Relaxed structures: C6H10Cl4N4Sn

Hydrostatic pressure was applied to C6H10Cl4N4Sn. The atoms and the lattice relaxed at each pressure.

C6H10Cl4N4Sn (P-1), unstable to distortion according to a learned potential, relaxed in HSE06+D3 (VASP):
{"group": "P-1", "cell": {"a": 7.169, "b": 7.429, "c": 7.478, "alpha": 77.73, "beta": 68.23, "gamma": 73.36}, "sites": [["C", "2i", 0.2593, 0.8078, 0.085], ["C", "2i", 0.308, 0.8287, 0.2418], ["C", "2i", 0.4472, 0.7506, 0.9428], ["Cl", "2i", 0.0657, 0.6519, 0.7668], ["Cl", "2i", 0.2512, 0.1617, 0.5659], ["H", "2i", 0.1083, 0.8328, 0.0742], ["H", "2i", 0.2124, 0.876, 0.381], ["H", "2i", 0.2446, 0.298, 0.0538], ["H", "2i", 0.3974, 0.2098, 0.7266], ["H", "2i", 0.4818, 0.7245, 0.7962], ["N", "2i", 0.4033, 0.2625, 0.9865], ["N", "2i", 0.4873, 0.2163, 0.8062], ["Sn", "1g", 0, 0.5, 0.5]]}

C6H10Cl4N4Sn (P-1), unstable to distortion according to a learned potential, relaxed in r2SCAN+D3(BJ)-ATM (our DFT code):
{"group": "P-1", "cell": {"a": 7.09, "b": 7.305, "c": 7.427, "alpha": 77.14, "beta": 67.99, "gamma": 73.41}, "sites": [["C", "2i", 0.2572, 0.805, 0.0843], ["C", "2i", 0.3047, 0.8267, 0.2431], ["C", "2i", 0.4481, 0.7477, 0.9413], ["Cl", "2i", 0.0766, 0.6471, 0.7663], ["Cl", "2i", 0.249, 0.1524, 0.5672], ["H", "2i", 0.105, 0.8298, 0.073], ["H", "2i", 0.2075, 0.8746, 0.383], ["H", "2i", 0.2399, 0.3018, 0.0529], ["H", "2i", 0.397, 0.2098, 0.7246], ["H", "2i", 0.4845, 0.7213, 0.7936], ["N", "2i", 0.401, 0.265, 0.9868], ["N", "2i", 0.4877, 0.2185, 0.8041], ["Sn", "1g", 0, 0.5, 0.5]]}

C6H10Cl4N4Sn (P-1), at 1 GPa, relaxed in HSE06+D3 (VASP):
{"group": "P-1", "cell": {"a": 7.029, "b": 7.155, "c": 7.324, "alpha": 75.41, "beta": 67.66, "gamma": 73.38}, "sites": [["C", "2i", 0.2529, 0.8074, 0.079], ["C", "2i", 0.3001, 0.831, 0.2388], ["C", "2i", 0.4455, 0.7441, 0.9382], ["Cl", "2i", 0.074, 0.6529, 0.7641], ["Cl", "2i", 0.2536, 0.1488, 0.572], ["H", "2i", 0.1003, 0.8352, 0.0649], ["H", "2i", 0.202, 0.8838, 0.3774], ["H", "2i", 0.2418, 0.3077, 0.0535], ["H", "2i", 0.4011, 0.2099, 0.7255], ["H", "2i", 0.4823, 0.7155, 0.7896], ["N", "2i", 0.404, 0.2705, 0.9875], ["N", "2i", 0.4917, 0.2193, 0.806], ["Sn", "1g", 0, 0.5, 0.5]]}

C6H10Cl4N4Sn (P-1), at 1 GPa, relaxed in rVV10 (our DFT code):
{"group": "P-1", "cell": {"a": 6.99, "b": 7.063, "c": 7.297, "alpha": 74.71, "beta": 67.28, "gamma": 73.57}, "sites": [["C", "2i", 0.2501, 0.8092, 0.0764], ["C", "2i", 0.2951, 0.8317, 0.2397], ["C", "2i", 0.4457, 0.744, 0.9348], ["Cl", "2i", 0.0853, 0.6506, 0.7647], ["Cl", "2i", 0.2532, 0.1376, 0.5723], ["H", "2i", 0.0964, 0.8389, 0.0604], ["H", "2i", 0.1949, 0.8868, 0.3788], ["H", "2i", 0.2368, 0.3127, 0.0529], ["H", "2i", 0.4023, 0.2106, 0.7214], ["H", "2i", 0.4845, 0.7163, 0.7841], ["N", "2i", 0.4021, 0.2731, 0.9883], ["N", "2i", 0.4936, 0.2217, 0.8026], ["Sn", "1g", 0, 0.5, 0.5]]}

C6H10Cl4N4Sn (P-1), at 1 GPa, relaxed in r2SCAN+D3(BJ) (our DFT code):
{"group": "P-1", "cell": {"a": 6.979, "b": 7.041, "c": 7.276, "alpha": 75.03, "beta": 67.56, "gamma": 73.0}, "sites": [["C", "2i", 0.2513, 0.8075, 0.0761], ["C", "2i", 0.2954, 0.8311, 0.2392], ["C", "2i", 0.4473, 0.7439, 0.9352], ["Cl", "2i", 0.083, 0.6486, 0.7639], ["Cl", "2i", 0.2506, 0.1386, 0.5755], ["H", "2i", 0.0984, 0.835, 0.0602], ["H", "2i", 0.1945, 0.8849, 0.3783], ["H", "2i", 0.2382, 0.3103, 0.0511], ["H", "2i", 0.4037, 0.2082, 0.7223], ["H", "2i", 0.487, 0.7149, 0.7853], ["N", "2i", 0.4023, 0.2708, 0.9876], ["N", "2i", 0.4941, 0.2198, 0.8033], ["Sn", "1g", 0, 0.5, 0.5]]}

C6H10Cl4N4Sn (P-1), at 1 GPa, relaxed in r2SCAN+D3(BJ)-ATM (our DFT code):
{"group": "P-1", "cell": {"a": 6.978, "b": 7.064, "c": 7.286, "alpha": 75.1, "beta": 67.55, "gamma": 73.16}, "sites": [["C", "2i", 0.2509, 0.8072, 0.0772], ["C", "2i", 0.2961, 0.8313, 0.2392], ["C", "2i", 0.4462, 0.7437, 0.936], ["Cl", "2i", 0.0828, 0.6483, 0.7639], ["Cl", "2i", 0.2511, 0.1403, 0.5739], ["H", "2i", 0.0976, 0.8344, 0.0623], ["H", "2i", 0.196, 0.8847, 0.3783], ["H", "2i", 0.2386, 0.3097, 0.0523], ["H", "2i", 0.4024, 0.2079, 0.7237], ["H", "2i", 0.4851, 0.7143, 0.7866], ["N", "2i", 0.4026, 0.2704, 0.9881], ["N", "2i", 0.4933, 0.2191, 0.8044], ["Sn", "1g", 0, 0.5, 0.5]]}

C6H10Cl4N4Sn (P-1), at 2 GPa, relaxed in HSE06+D3 (VASP):
{"group": "P-1", "cell": {"a": 6.925, "b": 6.989, "c": 7.237, "alpha": 74.5, "beta": 67.31, "gamma": 73.51}, "sites": [["C", "2i", 0.2481, 0.8083, 0.0769], ["C", "2i", 0.2934, 0.8331, 0.2393], ["C", "2i", 0.4445, 0.7421, 0.9366], ["Cl", "2i", 0.0795, 0.6524, 0.7634], ["Cl", "2i", 0.2556, 0.142, 0.5722], ["H", "2i", 0.0944, 0.8375, 0.0602], ["H", "2i", 0.1927, 0.8895, 0.3778], ["H", "2i", 0.2399, 0.3126, 0.0509], ["H", "2i", 0.4052, 0.2091, 0.7214], ["H", "2i", 0.4838, 0.7121, 0.7864], ["N", "2i", 0.4047, 0.2732, 0.986], ["N", "2i", 0.4958, 0.2199, 0.8031], ["Sn", "1g", 0, 0.5, 0.5]]}

C6H10Cl4N4Sn (P-1), at 2 GPa, relaxed in rVV10 (our DFT code):
{"group": "P-1", "cell": {"a": 6.91, "b": 6.912, "c": 7.238, "alpha": 74.1, "beta": 66.92, "gamma": 73.69}, "sites": [["C", "2i", 0.2468, 0.812, 0.0739], ["C", "2i", 0.29, 0.8334, 0.2401], ["C", "2i", 0.4455, 0.7435, 0.9332], ["Cl", "2i", 0.0893, 0.6503, 0.7642], ["Cl", "2i", 0.2547, 0.1321, 0.574], ["H", "2i", 0.0924, 0.8439, 0.0558], ["H", "2i", 0.1878, 0.8915, 0.379], ["H", "2i", 0.2351, 0.3184, 0.05], ["H", "2i", 0.4056, 0.2129, 0.7172], ["H", "2i", 0.4864, 0.7156, 0.7809], ["N", "2i", 0.4024, 0.2767, 0.9866], ["N", "2i", 0.4969, 0.2244, 0.7996], ["Sn", "1g", 0, 0.5, 0.5]]}

C6H10Cl4N4Sn (P-1), at 2 GPa, relaxed in r2SCAN+D3(BJ) (our DFT code):
{"group": "P-1", "cell": {"a": 6.904, "b": 6.914, "c": 7.183, "alpha": 74.02, "beta": 67.08, "gamma": 72.87}, "sites": [["C", "2i", 0.2482, 0.8082, 0.0727], ["C", "2i", 0.2898, 0.8347, 0.2379], ["C", "2i", 0.4479, 0.7407, 0.9329], ["Cl", "2i", 0.0888, 0.6476, 0.762], ["Cl", "2i", 0.2517, 0.1321, 0.5777], ["H", "2i", 0.0948, 0.8364, 0.0543], ["H", "2i", 0.186, 0.8927, 0.3765], ["H", "2i", 0.2358, 0.3152, 0.0494], ["H", "2i", 0.4077, 0.2057, 0.7199], ["H", "2i", 0.4903, 0.709, 0.7817], ["N", "2i", 0.4021, 0.2736, 0.9873], ["N", "2i", 0.4977, 0.2187, 0.8022], ["Sn", "1g", 0, 0.5, 0.5]]}

C6H10Cl4N4Sn (P-1), at 2 GPa, relaxed in r2SCAN+D3(BJ)-ATM (our DFT code):
{"group": "P-1", "cell": {"a": 6.902, "b": 6.927, "c": 7.196, "alpha": 74.05, "beta": 67.15, "gamma": 73.03}, "sites": [["C", "2i", 0.2476, 0.8082, 0.0738], ["C", "2i", 0.2908, 0.8342, 0.238], ["C", "2i", 0.4464, 0.7411, 0.9334], ["Cl", "2i", 0.0883, 0.6477, 0.7622], ["Cl", "2i", 0.2522, 0.1335, 0.5766], ["H", "2i", 0.0937, 0.8366, 0.0565], ["H", "2i", 0.1882, 0.8915, 0.3768], ["H", "2i", 0.2365, 0.315, 0.0508], ["H", "2i", 0.4059, 0.2067, 0.7214], ["H", "2i", 0.4874, 0.7098, 0.7826], ["N", "2i", 0.4026, 0.2734, 0.988], ["N", "2i", 0.4966, 0.219, 0.8032], ["Sn", "1g", 0, 0.5, 0.5]]}

C6H10Cl4N4Sn (P-1), at 4 GPa, relaxed in HSE06+D3 (VASP):
{"group": "P-1", "cell": {"a": 6.758, "b": 6.797, "c": 7.122, "alpha": 73.12, "beta": 66.7, "gamma": 73.91}, "sites": [["C", "2i", 0.2417, 0.8095, 0.0735], ["C", "2i", 0.2872, 0.8364, 0.2375], ["C", "2i", 0.443, 0.739, 0.9332], ["Cl", "2i", 0.0901, 0.6493, 0.761], ["Cl", "2i", 0.2574, 0.134, 0.5726], ["H", "2i", 0.0849, 0.84, 0.0559], ["H", "2i", 0.1845, 0.8979, 0.3755], ["H", "2i", 0.2346, 0.3186, 0.0525], ["H", "2i", 0.4054, 0.2086, 0.7208], ["H", "2i", 0.4836, 0.707, 0.7816], ["N", "2i", 0.4036, 0.2771, 0.9879], ["N", "2i", 0.4974, 0.2203, 0.8037], ["Sn", "1g", 0, 0.5, 0.5]]}

C6H10Cl4N4Sn (P-1), at 4 GPa, relaxed in rVV10 (our DFT code):
{"group": "P-1", "cell": {"a": 6.791, "b": 6.813, "c": 7.085, "alpha": 66.2, "beta": 72.77, "gamma": 73.19}, "sites": [["C", "2i", 0.1603, 0.7151, 0.7638], ["C", "2i", 0.1887, 0.7562, 0.9312], ["C", "2i", 0.2623, 0.5526, 0.072], ["Cl", "2i", 0.1238, 0.2545, 0.5777], ["Cl", "2i", 0.3522, 0.9004, 0.2399], ["H", "2i", 0.0962, 0.8207, 0.6253], ["H", "2i", 0.1573, 0.9121, 0.9508], ["H", "2i", 0.2061, 0.4073, 0.7187], ["H", "2i", 0.2959, 0.5093, 0.2255], ["H", "2i", 0.3226, 0.2294, 0.0535], ["N", "2i", 0.2192, 0.4985, 0.8025], ["N", "2i", 0.2788, 0.4, 0.9907], ["Sn", "1f", 0.5, 0, 0.5]]}

C6H10Cl4N4Sn (P-1), at 4 GPa, relaxed in r2SCAN+D3(BJ) (our DFT code):
{"group": "P-1", "cell": {"a": 6.765, "b": 6.787, "c": 7.044, "alpha": 66.34, "beta": 72.84, "gamma": 72.77}, "sites": [["C", "2i", 0.1595, 0.716, 0.7648], ["C", "2i", 0.191, 0.7561, 0.9315], ["C", "2i", 0.2638, 0.5517, 0.0716], ["Cl", "2i", 0.1248, 0.2529, 0.5794], ["Cl", "2i", 0.3549, 0.9009, 0.2414], ["H", "2i", 0.0958, 0.8228, 0.6264], ["H", "2i", 0.1622, 0.9114, 0.9512], ["H", "2i", 0.2015, 0.4095, 0.7203], ["H", "2i", 0.3001, 0.5073, 0.224], ["H", "2i", 0.3206, 0.2309, 0.0521], ["N", "2i", 0.2155, 0.4999, 0.804], ["N", "2i", 0.2765, 0.4007, 0.9904], ["Sn", "1f", 0.5, 0, 0.5]]}

C6H10Cl4N4Sn (P-1), at 4 GPa, relaxed in r2SCAN+D3(BJ)-ATM (our DFT code):
{"group": "P-1", "cell": {"a": 6.772, "b": 6.789, "c": 7.056, "alpha": 66.38, "beta": 72.86, "gamma": 72.89}, "sites": [["C", "2i", 0.1597, 0.716, 0.7647], ["C", "2i", 0.1907, 0.7563, 0.9312], ["C", "2i", 0.2634, 0.5522, 0.071], ["Cl", "2i", 0.1256, 0.2531, 0.579], ["Cl", "2i", 0.3547, 0.9016, 0.2412], ["H", "2i", 0.0963, 0.8225, 0.6265], ["H", "2i", 0.1617, 0.9115, 0.9509], ["H", "2i", 0.2022, 0.4097, 0.7199], ["H", "2i", 0.2994, 0.508, 0.2232], ["H", "2i", 0.3208, 0.2316, 0.0512], ["N", "2i", 0.216, 0.5001, 0.8035], ["N", "2i", 0.2766, 0.4012, 0.9897], ["Sn", "1f", 0.5, 0, 0.5]]}
